Relaxed structures: Y3CuSiS7

In Y3CuSiS7, one S atom in 14 (site 2 of 3) was replaced by As, Br or Sb. All runs used one cell of 24 atoms, in which the atoms and the lattice relaxed.

Y3CuSiS7 (P63), relaxed in HSE06:
{"group": "P6_3", "cell": {"a": 9.881, "c": 5.669}, "sites": [["Cu", "2a", 0, 0, 0.0436], ["S", "2b", "1/3", "2/3", 0.7808], ["S", "6c", 0.0938, 0.8355, 0.5256], ["S", "6c", 0.1077, 0.523, 0.2612], ["Si", "2b", "1/3", "2/3", 0.4109], ["Y", "6c", 0.128, 0.7708, 0]]}

As substituting for S (site 2 of 3) in Y3CuSiS7 (P63), 1 in 14, spin-polarized, relaxed in r2SCAN:
24
Lattice="-0.0214 -0.034 5.7073 9.975 -0.0485 -0.0374 -5.0297 8.6017 -0.033" pbc="T T T"
Si 4.969 2.833 0.466
S -0.038 5.752 1.193
S 4.676 0.883 1.302
S 6.792 3.511 1.315
S 3.436 4.062 1.3
As -0.4 2.241 2.698
S 3.233 7.132 2.682
S -2.926 7.759 2.657
Cu -5.002 8.576 2.691
Y 2.471 1.903 2.783
Y 5.472 5.452 2.789
Y 6.982 0.993 2.869
Si -0.072 5.7 3.29
S 4.967 2.801 4.072
S 1.437 4.421 4.11
S -1.902 5.038 4.172
S 0.271 7.613 4.17
Cu -0.02 -0.001 5.547
S 1.73 1.376 5.534
S 5.286 6.34 5.5
S 7.854 0.688 5.619
Y -2.129 7.492 5.647
Y -0.572 3.07 5.655
Y 2.536 6.548 5.651

As substituting for S (site 2 of 3) in Y3CuSiS7 (P63), 1 in 14, spin-polarized, relaxed in PBEsol (doubtful):
24
Lattice="-0.0311 -0.0116 5.6168 9.8136 -0.01 -0.0543 -4.9155 8.4947 0.0095" pbc="T T T"
Si 4.904 2.827 0.435
S -0.016 5.69 1.146
S 4.582 0.878 1.268
S 6.738 3.499 1.3
S 3.376 4.065 1.279
Cu 4.891 8.463 2.604
Y 2.408 1.933 2.734
Y 5.415 5.432 2.749
S 3.184 7.046 2.695
S -2.846 7.697 2.678
Y 6.866 1 2.808
As -0.411 2.255 2.756
Si -0.032 5.647 3.246
S 4.895 2.818 3.95
S 1.491 4.398 4.081
S -1.873 4.993 4.128
S 0.286 7.576 4.123
Cu -0.033 0.002 5.435
S 7.699 0.736 5.541
S 1.683 1.406 5.461
S 5.238 6.295 5.463
Y -0.566 3.041 5.595
Y 2.506 6.513 5.582
Y -2.069 7.431 5.584

As substituting for S (site 2 of 3) in Y3CuSiS7 (P63), 1 in 14, spin-polarized, relaxed in HSE06:
24
Lattice="-0.0262 -0.042 5.68 9.9827 -0.0604 -0.0457 -5.044 8.5847 -0.0408" pbc="T T T"
Si 4.966 2.82 0.45
S -0.048 5.738 1.161
S 4.675 0.874 1.286
S 6.787 3.488 1.302
S 3.438 4.05 1.286
S -2.912 7.734 2.642
As -0.398 2.25 2.672
S 3.209 7.097 2.669
Cu -5.007 8.541 2.701
Y 6.977 0.981 2.842
Y 2.474 1.885 2.756
Y 5.468 5.43 2.757
Si -0.091 5.678 3.255
S 4.963 2.78 4.031
S 1.404 4.384 4.071
S -1.917 5.019 4.14
S 0.266 7.58 4.144
Cu -0.023 -0.002 5.549
S 1.74 1.38 5.513
S 5.283 6.292 5.465
S 7.842 0.677 5.604
Y -0.586 3.064 5.622
Y 2.531 6.518 5.603
Y -2.146 7.474 5.599

Br substituting for S (site 2 of 3) in Y3CuSiS7 (P63), 1 in 14, relaxed in r2SCAN:
24
Lattice="-0.011 -0.0108 5.6698 10.0332 0.0085 -0.0193 -5.0092 8.6006 -0.0066" pbc="T T T"
Si 5.035 2.87 0.489
S -0.005 5.747 1.215
S 4.679 0.919 1.288
S 6.873 3.533 1.339
S 3.523 4.11 1.326
Cu 5.034 8.433 2.6
Br -0.402 2.228 2.726
S 3.252 7.163 2.693
S -2.885 7.86 2.718
Y 6.945 0.964 2.821
Y 5.572 5.529 2.793
Y 2.571 1.981 2.851
Si -0.002 5.751 3.306
S 5.039 2.864 4.062
S 1.506 4.489 4.144
S -1.85 5.059 4.134
S 0.305 7.672 4.173
Cu -0.01 0 5.49
S 7.937 0.794 5.529
S 5.396 6.409 5.526
S 1.677 1.466 5.558
Y -0.575 3.141 5.626
Y 2.626 6.612 5.623
Y -2.114 7.557 5.622

Br substituting for S (site 2 of 3) in Y3CuSiS7 (P63), 1 in 14, relaxed in PBEsol:
24
Lattice="-0.0088 -0.0061 5.5828 9.8984 0.0097 -0.0154 -4.9408 8.4929 -0.0014" pbc="T T T"
Si 4.966 2.834 0.463
S 0 5.684 1.149
S 4.613 0.879 1.263
S 6.808 3.503 1.318
S 3.451 4.077 1.303
Cu 4.965 8.35 2.598
Br -0.4 2.221 2.709
S 3.202 7.06 2.685
S -2.83 7.751 2.704
Y 6.867 0.961 2.762
Y 2.528 1.951 2.797
Y 5.493 5.465 2.752
Si 0.002 5.684 3.245
S 4.979 2.833 3.947
S 1.512 4.415 4.081
S -1.851 4.99 4.071
S 0.308 7.608 4.116
Cu -0.009 0.005 5.431
S 7.813 0.794 5.475
S 1.671 1.462 5.501
Y -0.563 3.105 5.546
S 5.329 6.316 5.474
Y 2.588 6.533 5.541
Y -2.081 7.46 5.542

Br substituting for S (site 2 of 3) in Y3CuSiS7 (P63), 1 in 14, relaxed in HSE06:
24
Lattice="-0.0101 -0.0121 5.6378 10.0312 0.0072 -0.0177 -5.0093 8.593 -0.0093" pbc="T T T"
Si 5.035 2.865 0.481
S -0.008 5.743 1.195
S 4.669 0.921 1.283
S 6.872 3.517 1.337
S 3.532 4.109 1.32
Cu 5.035 8.435 2.583
Br -0.416 2.237 2.718
S 3.248 7.14 2.685
S -2.868 7.851 2.708
Y 6.942 0.95 2.797
Y 2.562 1.983 2.826
Y 5.579 5.526 2.771
Si -0.004 5.745 3.283
S 5.04 2.856 4.026
S 1.493 4.477 4.123
S -1.851 5.061 4.113
S 0.313 7.658 4.154
Cu -0.009 0.002 5.455
S 7.916 0.787 5.509
S 1.687 1.48 5.536
S 5.406 6.387 5.502
Y -0.582 3.137 5.593
Y 2.635 6.597 5.583
Y -2.114 7.558 5.583

Sb substituting for S (site 2 of 3) in Y3CuSiS7 (P63), 1 in 14, spin-polarized, relaxed in r2SCAN:
24
Lattice="-0.0179 0.0209 5.8582 9.946 0.0783 -0.0321 -4.9051 8.5719 0.0478" pbc="T T T"
Y 2.593 6.711 0.08
Y -2.038 7.463 0.084
Si 5.026 2.913 0.566
S 4.701 0.953 1.364
S 6.847 3.61 1.438
S 3.501 4.116 1.438
S 0.035 5.789 1.392
Cu 4.963 8.504 2.451
S 3.222 7.182 2.746
S -2.884 7.78 2.694
Sb -0.336 2.289 2.885
Y 6.913 1.062 3.022
Y 2.645 1.95 2.994
Y 5.513 5.557 2.982
Si 0.048 5.803 3.509
S 5.025 2.952 4.302
S 1.59 4.633 4.413
S -1.801 5.116 4.37
S 0.281 7.739 4.392
Cu -0.026 0.064 5.431
S 1.771 1.393 5.571
S 5.318 6.489 5.628
S 7.831 0.873 5.657
Y -0.477 3.135 5.814

Sb substituting for S (site 2 of 3) in Y3CuSiS7 (P63), 1 in 14, spin-polarized, relaxed in PBEsol (doubtful):
24
Lattice="-0.0445 0.0044 5.6911 9.8492 0.0378 -0.0767 -4.892 8.5115 0.0448" pbc="T T T"
Y 2.581 6.603 0.006
Si 4.946 2.86 0.447
S 0.01 5.752 1.225
S 4.609 0.896 1.251
S 6.775 3.532 1.333
S 3.426 4.086 1.314
Cu 4.916 8.423 2.552
S 3.189 7.058 2.72
S -2.834 7.717 2.689
Y 2.531 1.922 2.789
Sb -0.413 2.306 2.842
Y 5.456 5.482 2.795
Y 6.821 0.964 2.859
Si 0.003 5.708 3.336
S 4.941 2.871 4.026
S 1.536 4.501 4.215
S -1.859 5.064 4.212
S 0.278 7.639 4.23
Cu -0.057 0.038 5.418
S 1.679 1.432 5.469
S 5.263 6.379 5.504
S 7.714 0.812 5.577
Y -0.558 3.139 5.693
Y -2.081 7.47 5.699

Sb substituting for S (site 2 of 3) in Y3CuSiS7 (P63), 1 in 14, spin-polarized, relaxed in HSE06:
24
Lattice="-0.0254 0.0236 5.8381 9.9295 0.0861 -0.0447 -4.8901 8.5498 0.058" pbc="T T T"
Y 2.597 6.699 0.081
Y -2.034 7.451 0.089
Si 5.029 2.905 0.558
S 4.691 0.952 1.359
S 6.845 3.594 1.444
S 3.513 4.112 1.434
S 0.035 5.773 1.386
Cu 4.946 8.5 2.388
S 3.207 7.152 2.746
S -2.866 7.765 2.691
Sb -0.347 2.301 2.903
Y 6.897 1.052 3.012
Y 2.645 1.952 2.975
Y 5.508 5.559 2.965
Si 0.045 5.789 3.501
S 5.018 2.95 4.277
S 1.58 4.622 4.411
S -1.801 5.112 4.368
S 0.281 7.72 4.388
Cu -0.036 0.072 5.356
S 1.771 1.412 5.544
S 7.793 0.883 5.641
S 5.313 6.466 5.61
Y -0.481 3.142 5.81
